Trigonal LaAgOSe from first principles

This crystal was built from LaAgOTe (P3m1; itself made from ZnO by substitution) by replacing Te by Se.

We optimised the atoms and lattice with plane-wave PBE in Quantum ESPRESSO, keeping the symmetry. We then ran the hybrid HSE06 (VASP) on the result. For comparison we relaxed it with the machine-learned potential SevenNet-l3i5+D3(BJ) and r2SCAN (VASP).

Computing times, on virtual CPUs of a shared server
Method | k-points | One run
PBE (Quantum ESPRESSO) | 7×7×4 | 4.2 min on 1 CPU
r2SCAN (VASP) | 7×7×4 | not given
HSE06 (VASP) | 4×4×2 | not given
SevenNet-l3i5+D3(BJ) | n/a | under 1 s on 1 CPU
One run is the wall time to compute the 4-atom cell from scratch, at fixed geometry with those k-points, plus any analysis of its bands, orbitals and charges, which differs between methods.

A machine-learned potential finds that this structure, once disturbed, distorts and gains at least 115 meV per atom.

The crystal is trigonal (P3m1). Its primitive cell in JSON:
{"lattice_angstrom": [[4.2466, 0.0, 0.0], [-2.1233, 3.6776, 0.0], [0.0, 0.0, 6.1432]], "species": ["O", "Ag", "Se", "La"], "fractional": [[0.0, 0.0, 0.9209], [0.0, 0.0, 0.5172], [0.6667, 0.3333, 0.4076], [0.6667, 0.3333, 0.9149]]}

La has 3 O at 2.45 and 2 Se at 3.03 to 3.12 Å; Ag has 1 O at 2.48 and 3 Se at 2.54 Å.

Band gap (eV): PBE gives 0.10, HSE06 gives 0.92, r2SCAN gives 0.28
Formation energy (eV/atom): PBE gives −1.652, SevenNet-l3i5+D3(BJ) gives −1.675, r2SCAN gives −1.866
Volume per atom (Å³): PBE gives 23.98, SevenNet-l3i5+D3(BJ) gives 23.11, r2SCAN gives 23.56
Bulk modulus (GPa): SevenNet-l3i5+D3(BJ) gives 65
Highest TO phonon at Γ (cm⁻¹): PBE gives 282, SevenNet-l3i5+D3(BJ) gives 273

The PBE gap is so narrow that the bands may be crossed or inverted.

At 0 K, PBE finds no imaginary vibration at the zone centre, though SevenNet-l3i5+D3(BJ) finds it unstable, with imaginary vibration in a supercell of 32 atoms (down to 32i cm⁻¹).